Crystal record: WFe6Ir (P4/mmm)

This crystal was modelled from VFe6Ir (P4/mmm) by replacing V by W.

The geometry is from PBEsol (VASP, 500 eV cutoff) under symmetry constraints. Single-point runs followed with OFR2 (VASP). Values from r2SCAN (VASP) follow a separate relaxation.

Computing times, on virtual CPUs of a shared Intel Xeon server
Method | k-points | One run
PBEsol (VASP) | 9×9×7 | not given
OFR2 (VASP) | 9×9×7 | not given
r2SCAN (VASP) | 9×9×7 | not given
PBEsol+DMFT (w2dynamics) | 12×12×8 | 13 min on 8 CPUs
One run is the wall time to compute the 8-atom cell from scratch, at fixed geometry with those k-points, plus any analysis of its bands, orbitals and charges, which differs between methods. DMFT's k-points and times are for primitive cells, which can have fewer atoms, and one run covers its bands and all the iterations of its loop.

The anisotropy is the energy with the spins across an axis, as a mean over such directions, less that with them along it. Here that axis is the crystal's main axis of symmetry. It is the spin-orbit part alone, with no dipolar or shape energy, for a perfectly ordered crystal at 0 K, from the magnetic force theorem on a finer k-mesh than the one listed (in the first method, 16×16×11). In tests on 17 metals, PBEsol gave the measured sign for 16, but came within a factor of two for only 10. OFR2 is an orbital-free form of r2SCAN, made for metals, which takes the density's Laplacian in place of the kinetic energy density. Bulk WFe6Ir was computed with parallel spins. At its relaxed geometry under PBEsol, the lower of two antiparallel starts ends about 55 meV per magnetic atom higher, and no other order was tried.

The crystal is tetragonal, P4/mmm (No. 123), with a = 4.051 Å, c = 5.857 Å. Its sites are W 1a (0, 0, 0); Fe 1b (0, 0, 1/2), 1c (1/2, 1/2, 0), 4i (0, 1/2, 0.248); Ir 1d (1/2, 1/2, 1/2).

Method | Formation energy (eV/atom) | Spin moment per atom (μB) | Volume per atom (Å³) | Magnetocrystalline anisotropy (positive for an easy axis), in meV/atom
PBEsol | 0.032 | 1.65 | 12.01 | −0.830
OFR2 | n/a | 1.74 | n/a | n/a
r2SCAN | 0.009 | 1.93 | 12.60 | n/a

It has no band gap in PBEsol, and the states at the Fermi level are mainly Fe d. In GPAW, PBEsol gives a magnetocrystalline anisotropy (positive for an easy axis) of −0.910 meV/atom. The machine-learned potential SevenNet-0 has no result, as it relaxes the crystal to another structure. Dynamical mean-field theory (PBEsol+DMFT in w2dynamics; U = 6.6 eV and J = 0.82 eV on Fe d) describes the paramagnet at 600 K. Such results depend on U and J. The paramagnet is a bad metal, in which d electrons of Fe scatter too strongly to form quasiparticles, so it has no mass enhancement. It has unscreened d moments of up to 2.0 μB.

In PBEsol it is unstable against its elements.